Relaxed structures: Ga3NAs2

In Ga3NAs2, a fraction x of the As atoms was replaced by Sb. Every composition used one cell of 12 atoms with 4 of these sites, and the atoms and the lattice relaxed.

Ga6N2SbAs3 (P1), relaxed in r2SCAN:
12
Lattice="3.7955 -0.0049 -5.2893 3.7992 0.0034 5.2919 -1.8985 -5.7204 -2.6504" pbc="T T T"
Ga 3.803 -0.087 -4.929
As 1.896 -3.857 -3.962
Ga 1.896 -1.647 -2.811
N -0.012 -5.701 -1.325
As 0.001 -1.865 -1.306
As 3.8 -1.873 -1.301
Ga -0.074 -4.076 -0.248
Ga 3.868 -4.132 -0.24
Ga 3.784 -0.011 0.305
N 5.715 -0.051 1.331
Sb 1.897 -3.812 1.351
Ga 1.907 -1.497 2.543

Ga6N2SbAs3 (P1), relaxed in HSE06:
12
Lattice="3.7936 -0.0048 -5.2953 3.7971 0.0033 5.2977 -1.8974 -5.728 -2.6532" pbc="T T T"
Ga 3.802 -0.085 -4.933
As 1.896 -3.863 -3.965
Ga 1.895 -1.645 -2.818
N -0.011 -5.709 -1.327
As 0.002 -1.867 -1.306
As 3.797 -1.877 -1.301
Ga -0.072 -4.085 -0.25
Ga 3.865 -4.142 -0.242
Ga 3.782 -0.013 0.307
N 5.709 -0.051 1.331
Sb 1.896 -3.815 1.355
Ga 1.906 -1.495 2.544

Ga3NSbAs (Cc), relaxed in r2SCAN:
{"group": "Cc", "cell": {"a": 6.604, "b": 11.609, "c": 6.597, "beta": 108.53}, "sites": [["As", "4a", 0.3742, 0.0881, 0.3758], ["Ga", "4a", 0.2166, 0.244, 0.5346], ["Ga", "4a", 0.2558, 0.3779, 0.9737], ["Ga", "4a", 0.2825, 0.104, 0.9876], ["N", "4a", 0.3743, 0.2436, 0.875], ["Sb", "4a", 0.3717, 0.4167, 0.3784]]}

Ga3NSbAs (Cc), relaxed in HSE06:
{"group": "Cc", "cell": {"a": 6.6, "b": 11.626, "c": 6.594, "beta": 108.47}, "sites": [["As", "4a", 0.1259, 0.0882, 0.6242], ["Ga", "4a", 0.2176, 0.1043, 0.0127], ["Ga", "4a", 0.2442, 0.3773, 0.0258], ["Ga", "4a", 0.2833, 0.2443, 0.4657], ["N", "4a", 0.1256, 0.2436, 0.1251], ["Sb", "4a", 0.1284, 0.4171, 0.6215]]}

Ga6N2Sb3As (P1), relaxed in r2SCAN:
12
Lattice="3.9003 0.0058 -5.4429 3.9271 -0.0127 5.4619 -1.9583 -5.8799 -2.721" pbc="T T T"
Ga 1.937 -5.864 -7.725
As 1.951 -3.971 -4.059
Ga 1.963 -1.679 -3.034
Ga 1.874 -5.8 -2.356
N -0.027 -5.827 -1.351
Sb 3.92 -1.96 -1.317
Sb 0.001 -1.923 -1.345
Ga -0.075 -4.281 -0.168
Ga 4.003 -4.359 -0.148
Sb 1.964 -3.956 1.407
N 5.954 -0.033 1.401
Ga 1.971 -1.545 2.47

Ga3NSb2 (Cm), relaxed in PBEsol:
{"group": "Cm", "cell": {"a": 6.77, "b": 11.909, "c": 3.924, "beta": 125.42}, "sites": [["Ga", "2a", 0.0834, 0, 0.0828], ["Ga", "4b", 0.452, 0.1329, 0.9521], ["N", "2a", 0.2482, 0, 0.7481], ["Sb", "4b", 0.2572, 0.3362, 0.7575]]}
